Monoclinic Mg4CdPdAs4 from first principles

Mg4CdPdAs4 was derived from Mg4CdZnAs4 (Pm; itself made from Mg2ZnAs2 by substitution) by replacing Zn by Pd.

How was it computed?
PBEsol: plane-wave DFT (VASP), gave the structure
MACE-MPA-0: machine-learned potential, relaxed for itself

Computing times, on virtual CPUs of a shared server
Method | k-points | One run
PBEsol (VASP) | 4×7×4 | 2.3 min on 1 CPU
MACE-MPA-0 | n/a | under 1 s on 1 CPU
One run is the wall time to compute the 10-atom cell from scratch, at fixed geometry with those k-points, plus any analysis of its bands, orbitals and charges, which differs between methods.

The density of states is a broadened average over interpolated bands, and can be 20% or more from the value at the Fermi level itself.

What does the calculation predict?
Property | PBEsol | MACE-MPA-0
Formation energy (eV/atom) | −0.419 | −0.427
Volume per atom (Å³) | 20.36 | 21.07
Bulk modulus (GPa) | n/a | 56
Density of states at E_F (states/eV per atom) | 0.30 | n/a
Highest phonon at Γ (cm⁻¹) | 290 | 258

It has no band gap in PBEsol, and the states at the Fermi level are mainly As p and Pd d.

What is known of its stability?
At 0 K, PBEsol finds no imaginary vibration at the zone centre.

Where are the atoms?
The crystal is monoclinic (Pm). Its primitive cell in JSON:
{"lattice_angstrom": [[6.8546, 0.0, 0.0659], [0.0, 4.1769, 0.0], [0.0718, 0.0, 7.1112]], "species": ["Mg", "Mg", "Mg", "Mg", "Pd", "As", "As", "As", "As", "Cd"], "fractional": [[0.9809, 0.5, 0.9906], [0.6283, 0.5, 0.3256], [0.9926, 0.0, 0.5007], [0.622, 0.0, 0.843], [0.4059, 0.0, 0.1807], [0.2351, 0.5, 0.2985], [0.7879, 0.0, 0.1707], [0.2257, 0.0, 0.8673], [0.7703, 0.5, 0.664], [0.3513, 0.5, 0.6589]]}